Ni2Ag2SnSb (P4mm)

This crystal was built from Ag4SnSb (Pm) by replacing 50% of the Ag by Au in an ordered pattern, then replacing Au by Ni.

The geometry is from r2SCAN (our DFT code, 500 eV cutoff) under symmetry constraints. Values from the hybrid HSE06 (our DFT code), PBEsol (our DFT code) and the hybrid HISS+SOC (our DFT code) follow a separate relaxation.

Computing times, on virtual CPUs of a shared AMD EPYC server
Method | k-points | One run
r2SCAN (our DFT code) | 9×9×6 | 71 s on 1 CPU
PBEsol (our DFT code) | 9×9×6 | 42 s on 1 CPU
r2SCAN+rVV10 (our DFT code) | 9×9×6 | 40 s on 1 CPU
OFR2 (VASP) | 9×9×6 | not given
HSE06 (our DFT code) | 7×7×5 | 54 s on 4 CPUs
HISS+SOC (our DFT code) | 7×7×5 | 2.6 min on 12 CPUs
PBEsol+DMFT (w2dynamics) | 10×10×6 | not given
One run is the wall time to compute the 6-atom cell from scratch, at fixed geometry with those k-points, plus any analysis of its bands, orbitals and charges, which differs between methods. DMFT's k-points and times are for primitive cells, which can have fewer atoms, and one run covers its bands and all the iterations of its loop.

The properties listed below are for a state with no moment on Ni. HSE06 tends to make a metal's bands too wide and its moments too large, so a GGA is often nearer to measurement. HISS+SOC tends to make a metal's bands too wide and its moments too large, so a GGA is often nearer to measurement. HISS is a doubly range-separated hybrid on PBE, with exact exchange only at middle range. The density of states is a broadened average over interpolated bands, and can be 20% or more from the value at the Fermi level itself.

The crystal is tetragonal (P4mm). Its primitive cell in POSCAR format:
Ni2Ag2SnSb
1.0
0 -3.8456 0
-3.845 0 -0.068
0.122 0 -6.8985
Ag Ni Sn Sb
2 2 1 1
Direct
0 0.0006 0.9974
0.5 0.5006 0.9974
0 0.5006 0.2936
0.5 0.0006 0.7072
0 0.5006 0.6642
0.5 0.0006 0.3414

Property | Method and value
Formation energy (eV/atom) | r2SCAN gives 0.084, HSE06 gives 0.021, PBEsol gives −0.002
Volume per atom (Å³) | r2SCAN gives 17.01, HSE06 gives 17.03, PBEsol gives 16.59, HISS+SOC gives 16.85
Bulk modulus (GPa) | PBEsol gives 123
Density of states at E_F (states/eV per atom) | r2SCAN gives 0.42, HSE06 gives 0.38, PBEsol gives 0.44, HISS+SOC gives 0.34
Highest phonon at Γ (cm⁻¹) | r2SCAN gives 199, HSE06 gives 201, PBEsol gives 206

It has no band gap in r2SCAN. It has none in HSE06 or HISS+SOC either. With 12×12×7 k-points in place of 9×9×6, r2SCAN gives a density of states at E_F of 0.46 states/eV per atom. Dynamical mean-field theory (PBEsol+DMFT in w2dynamics; U = 8.5 eV and J = 0.93 eV on Ni d; a static U of 2 eV on Sb p) describes the paramagnet at 600 K. Such results depend on U and J, and some true Mott insulators stay metals. The paramagnet is a Fermi liquid. It has a mass enhancement of 1.3 and no large unscreened d moment.

At 0 K, r2SCAN finds no imaginary vibration at the zone centre. In r2SCAN it is unstable against its elements.